Tetragonal EuVSe4 from first principles

This crystal was built from EuVO4 (I41/amd) by replacing O by Se.

PBEsol: plane-wave DFT (VASP), gave the structure
r2SCAN: meta-GGA DFT (VASP), at the PBEsol geometry

Computing times, on virtual CPUs of a shared server
Method | k-points | One run
PBEsol (VASP) | 5×5×5 | 10 min on 16 CPUs
r2SCAN (VASP) | 5×5×5 | 10 min on 16 CPUs
One run is the wall time to compute the 12-atom cell from scratch, at fixed geometry with those k-points, plus any analysis of its bands, orbitals and charges, which differs between methods.

The density of states is a broadened average over interpolated bands, and can be 20% or more from the value at the Fermi level itself. The orbitals' densities at the program's own Fermi level add up to more than the PBEsol density of states. Two such values in three are over 10% too low, and some by half. PBEsol: Without U the 4f levels lie too near the Fermi level. r2SCAN: Without U the 4f levels lie too near the Fermi level. The spins were started parallel, and another order may lie lower.

The crystal is tetragonal, I41/amd (No. 141, origin choice 1), with a = 9.459 Å, c = 7.523 Å. Its sites are Se 16h (0.193, 0, 0.174); V 4a (0, 0, 0); Eu 4b (0, 0, 1/2).

Method | Formation energy (eV/atom) | Spin moment per atom (μB) | Volume per atom (Å³) | Density of states within 0.4 eV of E_F (states/eV per atom)
PBEsol | −0.884 | 1.02 | 28.04 | 0.84
r2SCAN | n/a | 1.01 | n/a | 0.71

It has no band gap in PBEsol, and the states at the Fermi level are mainly Eu f and Se p.